Relaxed structures: Nb3CN2

In Nb3CN2, one Nb atom in 12 (next to 6 N) was replaced by Ti, Sb or Ta. All runs used one cell of 24 atoms, in which the atoms and the lattice relaxed.

Ti substituting for Nb (next to 6 N) in Nb3CN2 (P-6m2), 1 in 12, relaxed in PBEsol (VASP):
{"group": "P-6m2", "cell": {"a": 5.919, "c": 8.501}, "sites": [["C", "1c", "1/3", "2/3", 0], ["C", "3j", 0.333, 0.1665, 0], ["N", "2h", "1/3", "2/3", 0.3375], ["N", "6n", 0.3313, 0.1657, 0.3376], ["Nb", "2g", 0, 0, 0.1681], ["Nb", "3k", 0.5004, 0.0008, 0.5], ["Nb", "6n", 0.5004, 0.0007, 0.1662], ["Ti", "1b", 0, 0, 0.5]]}

Sb substituting for Nb (next to 6 N) in Nb3CN2 (P-6m2), 1 in 12, relaxed in PBEsol (VASP):
{"group": "P-6m2", "cell": {"a": 5.969, "c": 8.615}, "sites": [["C", "1c", "1/3", "2/3", 0], ["C", "3j", 0.3338, 0.1669, 0], ["N", "2h", "1/3", "2/3", 0.3393], ["N", "6n", 0.3546, 0.1773, 0.324], ["Nb", "2g", 0, 0, 0.1631], ["Nb", "3k", 0.5002, 0.0004, 0.5], ["Nb", "6n", 0.0006, 0.5003, 0.1643], ["Sb", "1b", 0, 0, 0.5]]}

Ta substituting for Nb (next to 6 N) in Nb3CN2 (P-6m2), 1 in 12, relaxed in PBEsol (VASP):
{"group": "P-6m2", "cell": {"a": 5.927, "c": 8.546}, "sites": [["C", "1c", "1/3", "2/3", 0], ["C", "3j", 0.3337, 0.1668, 0], ["N", "2h", "1/3", "2/3", 0.3368], ["N", "6n", 0.3313, 0.1656, 0.3372], ["Nb", "2g", 0, 0, 0.1651], ["Nb", "3k", 0.0008, 0.5004, 0.5], ["Nb", "6n", 0, 0.5, 0.1656], ["Ta", "1b", 0, 0, 0.5]]}
